Relaxed structures: KHgSb

In KHgSb, a fraction x of the Hg atoms was replaced by Zn. Every composition used one cell of 9 atoms with 3 of these sites, and the atoms and the lattice relaxed.

KZnSb (P-6m2), relaxed in PBE (VASP):
{"group": "P-6m2", "cell": {"a": 4.566, "c": 5.438}, "sites": [["K", "1a", 0, 0, 0], ["Sb", "1f", "2/3", "1/3", 0.5], ["Zn", "1d", "1/3", "2/3", 0.5]]}
